Crystal record: LaBi2TiO6 (R3)

This crystal was derived from LaBi2FeO6 (R3; itself made from BiFeO3 by substitution) by replacing Fe by Ti.

Method
Structure relaxed by PBE in the program VASP. Relaxed separately: the machine-learned potential PET-OMat-S.

Computing times, on virtual CPUs of a shared server
Method | k-points | One run
PBE (VASP) | 6×6×6 | 2.3 min on 8 CPUs
PET-OMat-S | n/a | under 1 s on 1 CPU
One run is the wall time to compute the 10-atom cell from scratch, at fixed geometry with those k-points, plus any analysis of its bands, orbitals and charges, which differs between methods.

A machine-learned potential finds that this structure, once disturbed, distorts and gains at least 17 meV per atom. The density of states is a broadened average over interpolated bands, and can be 20% or more from the value at the Fermi level itself.

Properties
Method | Formation energy (eV/atom) | Volume per atom (Å³) | Bulk modulus (GPa) | Density of states at E_F (states/eV per atom)
PBE | −2.138 | 15.23 | n/a | 0.22
PET-OMat-S | n/a | 15.18 | 88 | n/a

It has no band gap in PBE, and the states at the Fermi level are mainly Bi p and O p.

Stability
At 0 K, PET-OMat-S finds it unstable, with imaginary vibration in a supercell of 80 atoms (down to 193i cm⁻¹).

Structure
Trigonal, R3 (No. 146, hexagonal axes), with a = 6.167 Å, c = 13.872 Å
O 9b (0.3694, 0.2862, 0.1247), 9b (0.0863, 0.3965, 0.2883)
Ti 3a (0, 0, 0.7329)
La 3a (0, 0, 0.2141)
Bi 3a (0, 0, 0.5055), 3a (0, 0, 0.9625)